Relaxed structures: RbC2N2I3

In RbC2N2I3, every C atom was replaced by Si or Ge. Each began in the structure of RbC2N2I3, and the atoms and the lattice relaxed within its symmetry.

RbC2N2I3 (Pmmn), relaxed in PBEsol:
{"group": "Pmmn", "origin": 2, "cell": {"a": 6.941, "b": 15.912, "c": 4.388}, "sites": [["C", "4e", 0.25, 0.0507, 0.2768], ["I", "2b", 0.25, 0.75, 0.8026], ["I", "4e", 0.25, 0.5704, 0.1122], ["N", "4e", 0.25, 0.1204, 0.3612], ["Rb", "2a", 0.25, 0.25, 0.8445]]}

RbSi2N2I3 (Pmmn), held on the lattice of RbC2N2I3, relaxed in PBEsol:
{"group": "Pmmn", "origin": 2, "cell": {"a": 6.942, "b": 15.915, "c": 4.387}, "sites": [["I", "2b", 0.25, 0.75, 0.4989], ["I", "4e", 0.25, 0.5857, 0.9996], ["N", "4e", 0.25, 0.1169, 0.5002], ["Rb", "2a", 0.25, 0.25, 0.0002], ["Si", "4e", 0.25, 0.0167, 0.5004]]}
